Crystal record: Nb3Ag (Pm-3n)

This crystal was built from Nb3Au (Pm-3n) by replacing Au by Ag.

Method
We optimised the atoms and lattice with plane-wave r2SCAN in our DFT code, keeping the symmetry. For comparison we relaxed it with the hybrid HSE06 (our DFT code), PBEsol (our DFT code) and the machine-learned potential PET-OMat-S.

Computing times, on virtual CPUs of a shared AMD EPYC server
Method | k-points | One run
r2SCAN (our DFT code) | 8×8×8 | 36 s on 1 CPU
r2SCAN (GPAW) | 8×8×8 | not given
PBEsol (our DFT code) | 8×8×8 | 22 s on 1 CPU
r2SCAN-L (VASP) | 8×8×8 | not given
rSCAN (GPAW) | 8×8×8 | not given
HSEsol (our DFT code) | 7×7×7 | 41 s on 8 CPUs
HSE06 (our DFT code) | 7×7×7 | 28 s on 8 CPUs
PET-OMat-S | n/a | under 1 s on 1 CPU
PBEsol+DMFT (w2dynamics) | 10×10×10 | not given
One run is the wall time to compute the 8-atom cell from scratch, at fixed geometry with those k-points, plus any analysis of its bands, orbitals and charges, which differs between methods. DMFT's k-points and times are for primitive cells, which can have fewer atoms, and one run covers its bands and all the iterations of its loop.

HSE06 tends to make a metal's bands too wide and its moments too large, so a GGA is often nearer to measurement. The density of states is a broadened average over interpolated bands, and can be 20% or more from the value at the Fermi level itself.

Properties
Property | r2SCAN | HSE06 | PBEsol | PET-OMat-S
Formation energy (eV/atom) | 0.194 | 0.241 | 0.164 | 0.199
Volume per atom (Å³) | 17.82 | 17.69 | 17.37 | 18.15
Bulk modulus (GPa) | 174 | 176 | 181 | 152
Density of states at E_F (states/eV per atom) | 1.42 | 1.26 | 1.45 | n/a
Shear modulus (GPa) | 54 | n/a | 58 | 31
Debye temperature from elasticity (K) | 313 | n/a | 324 | 240
Highest phonon at Γ (cm⁻¹) | n/a | 194 | 211 | 244

It has no band gap in r2SCAN, and the states at the Fermi level are mainly Nb d. It has none in HSEsol or HSE06 either. Dynamical mean-field theory (PBEsol+DMFT in w2dynamics; U = 3 eV and J = 0.48 eV on Nb d) describes the paramagnet at 600 K. Such results depend on U and J. The paramagnet is a Fermi liquid. It has a mass enhancement of 1.2 and no large unscreened d moment.

Stability
At 0 K, PBEsol finds no imaginary vibration at the zone centre. In r2SCAN it is unstable against its elements.

Structure
The crystal is cubic (Pm-3n). Its primitive cell in fractional coordinates:
a, b, c = 5.224, 5.224, 5.224 Å; α, β, γ = 90°, 90°, 90°
Nb 0.25 0 0.5
Nb 0.75 0 0.5
Nb 0.5 0.75 0
Nb 0.5 0.25 0
Nb 0 0.5 0.75
Nb 0 0.5 0.25
Ag 0 0 0
Ag 0.5 0.5 0.5